Crystal record: AgTi7 (Fm-3m)

This crystal was built from AgAl7 (Fm-3m) by replacing Al by Ti.

Method
Structure relaxed by r2SCAN in the program VASP. Also run on that structure: RPA@r2SCAN (VASP). Relaxed separately: PBEsol (Quantum ESPRESSO) and the machine-learned potential MACE-MPA-0.

Computing times, on virtual CPUs of a shared Intel Xeon server
Method | k-points | One run
r2SCAN (VASP) | 8×8×8 | not given
r2SCAN (GPAW) | 8×8×8 | 3.2 min on 6 CPUs
PBEsol (Quantum ESPRESSO) | 8×8×8 | not given
revTPSS (VASP) | 8×8×8 | not given
RPA@r2SCAN (VASP) | n/a | not given
MACE-MPA-0 | n/a | under 1 s on 1 CPU
One run is the wall time to compute the 8-atom cell from scratch, at fixed geometry with those k-points, plus any analysis of its bands, orbitals and charges, which differs between methods. The RPA's time for a cell covers about twenty starts of its program, on the primitive cell and several k-meshes, which count as one run.

The RPA's numerical error is about 5 meV per atom in a crystal with a clear gap and 15 in one without, or at times three times that, so it doesn't resolve smaller differences. The density of states is a broadened average over interpolated bands, and can be 20% or more from the value at the Fermi level itself.

Structure
The crystal is cubic (Fm-3m). Its primitive cell in extended XYZ format, in Å:
8
Lattice="0 4.1059 4.1059 4.1059 0 4.1059 4.1059 4.1059 0" pbc="T T T"
Ti 4.106 4.106 4.106
Ti 0 2.053 2.053
Ti 2.053 4.106 2.053
Ti 4.106 2.053 2.053
Ti 2.053 0 2.053
Ti 2.053 2.053 4.106
Ti 2.053 2.053 0
Ag 0 0 0

Properties
Method | Formation energy (eV/atom) | Volume per atom (Å³) | Bulk modulus (GPa) | Density of states at E_F (states/eV per atom)
r2SCAN | 0.120 | 17.30 | n/a | 1.79
PBEsol | 0.083 | 16.64 | n/a | 1.86
RPA@r2SCAN | 0.098 | n/a | n/a | n/a
MACE-MPA-0 | 0.073 | 17.08 | 116 | n/a

It has no band gap in r2SCAN, and the states at the Fermi level are mainly Ti d.

Stability
At 0 K, MACE-MPA-0 finds no imaginary vibration in a supercell of 64 atoms. In r2SCAN it is unstable against its elements.